Relaxed structures: Na5C3N6

In Na5C3N6, one C atom in 6 was replaced by H, O or P. All runs used one cell of 28 atoms, in which the atoms and the lattice relaxed.

Na5C3N6 (Im-3m), relaxed in PBE (Quantum ESPRESSO):
{"group": "Im-3m", "cell": {"a": 7.277}, "sites": [["C", "6b", 0, 0, 0.5], ["N", "12e", 0, 0, 0.3298], ["Na", "2a", 0, 0, 0], ["Na", "8c", 0.25, 0.25, 0.25]]}

Na5C3N6 (Im-3m), relaxed in WC (SIESTA):
{"group": "Im-3m", "cell": {"a": 7.208}, "sites": [["C", "6b", 0, 0, 0.5], ["N", "12e", 0, 0, 0.3253], ["Na", "2a", 0, 0, 0], ["Na", "8c", 0.25, 0.25, 0.25]]}

H substituting for C in Na5C3N6 (Im-3m), 1 in 6, relaxed in PBE (Quantum ESPRESSO):
{"group": "P4/mmm", "cell": {"a": 7.275, "c": 7.179}, "sites": [["C", "1c", 0.5, 0.5, 0], ["C", "2e", 0, 0.5, 0.5], ["C", "2f", 0, 0.5, 0], ["H", "1b", 0, 0, 0.5], ["N", "2g", 0, 0, 0.3404], ["N", "2h", 0.5, 0.5, 0.1723], ["N", "4l", 0, 0.3296, 0], ["N", "4o", 0.1701, 0.5, 0.5], ["Na", "1a", 0, 0, 0], ["Na", "1d", 0.5, 0.5, 0.5], ["Na", "8r", 0.2517, 0.2517, 0.2561]]}

H substituting for C in Na5C3N6 (Im-3m), 1 in 6, relaxed in WC (SIESTA):
{"group": "P4/mmm", "cell": {"a": 7.209, "c": 7.108}, "sites": [["C", "1c", 0.5, 0.5, 0], ["C", "2e", 0, 0.5, 0.5], ["C", "2f", 0, 0.5, 0], ["H", "1b", 0, 0, 0.5], ["N", "2g", 0, 0, 0.3362], ["N", "2h", 0.5, 0.5, 0.1769], ["N", "4l", 0, 0.325, 0], ["N", "4o", 0.1746, 0.5, 0.5], ["Na", "1a", 0, 0, 0], ["Na", "1d", 0.5, 0.5, 0.5], ["Na", "8r", 0.2512, 0.2512, 0.2562]]}

O substituting for C in Na5C3N6 (Im-3m), 1 in 6, relaxed in PBE (Quantum ESPRESSO):
28
Lattice="7.3021 -0.0169 0 0 0 -7.2718 -0.0169 7.2986 0" pbc="T T T"
Na 0.003 0.021 -7.257
N 2.411 0.004 -7.257
C 3.652 0.006 -7.257
N 4.894 0.01 -7.257
N 7.286 2.41 -7.257
C 3.628 3.648 -7.257
C 7.287 3.651 -7.257
N -0.012 4.91 -7.257
N 3.627 3.647 -6.019
Na 1.896 1.919 -5.494
Na 5.348 1.916 -5.496
Na 1.895 5.367 -5.497
Na 5.358 5.376 -5.468
N 7.177 7.201 -4.826
C 3.612 -0.005 -3.621
O 0.18 0.176 -3.621
N 3.604 1.235 -3.621
N 1.212 3.636 -3.621
Na 3.621 3.642 -3.621
N 6.035 3.615 -3.621
C 7.275 3.619 -3.621
N 3.599 6.054 -3.621
N 7.177 7.201 -2.416
Na 5.358 5.376 -1.775
Na 1.896 1.919 -1.749
Na 5.348 1.916 -1.746
Na 1.895 5.367 -1.745
N 3.627 3.647 -1.223

O substituting for C in Na5C3N6 (Im-3m), 1 in 6, relaxed in WC (SIESTA):
28
Lattice="7.2329 -0.0155 0 0 0 -7.1887 -0.0155 7.2354 0" pbc="T T T"
Na 0.008 0.026 -7.174
N 2.36 0.003 -7.174
C 3.622 0.005 -7.174
N 4.885 0.008 -7.174
N 7.217 2.364 -7.174
C 3.592 3.614 -7.174
C 7.217 3.626 -7.174
N 7.219 4.889 -7.174
N 3.591 3.614 -5.916
Na 1.861 1.894 -5.425
Na 5.304 1.883 -5.429
Na 1.867 5.333 -5.429
Na 5.318 5.334 -5.401
N 7.109 7.135 -4.793
C 3.581 -0.006 -3.58
O 0.197 0.202 -3.58
N 3.554 1.254 -3.58
N 1.232 3.627 -3.58
Na 3.587 3.609 -3.58
N 5.944 3.562 -3.58
C 7.204 3.59 -3.58
N 3.587 5.968 -3.58
N 7.109 7.135 -2.367
Na 5.318 5.334 -1.759
Na 1.861 1.894 -1.735
Na 5.304 1.883 -1.731
Na 1.867 5.333 -1.731
N 3.591 3.614 -1.244

P substituting for C in Na5C3N6 (Im-3m), 1 in 6, relaxed in PBE (Quantum ESPRESSO):
{"group": "P4/mmm", "cell": {"a": 7.26, "c": 7.609}, "sites": [["C", "1c", 0.5, 0.5, 0], ["C", "2e", 0, 0.5, 0.5], ["C", "2f", 0, 0.5, 0], ["N", "2g", 0, 0, 0.3011], ["N", "2h", 0.5, 0.5, 0.1632], ["N", "4l", 0, 0.3292, 0], ["N", "4o", 0.1709, 0.5, 0.5], ["Na", "1a", 0, 0, 0], ["Na", "1d", 0.5, 0.5, 0.5], ["Na", "8r", 0.2606, 0.2606, 0.2365], ["P", "1b", 0, 0, 0.5]]}

P substituting for C in Na5C3N6 (Im-3m), 1 in 6, relaxed in WC (SIESTA):
{"group": "P4/mmm", "cell": {"a": 7.184, "c": 7.557}, "sites": [["C", "1c", 0.5, 0.5, 0], ["C", "2e", 0, 0.5, 0.5], ["C", "2f", 0, 0.5, 0], ["N", "2g", 0, 0, 0.2984], ["N", "2h", 0.5, 0.5, 0.1672], ["N", "4l", 0, 0.3245, 0], ["N", "4o", 0.1756, 0.5, 0.5], ["Na", "1a", 0, 0, 0], ["Na", "1d", 0.5, 0.5, 0.5], ["Na", "8r", 0.2601, 0.2601, 0.2371], ["P", "1b", 0, 0, 0.5]]}
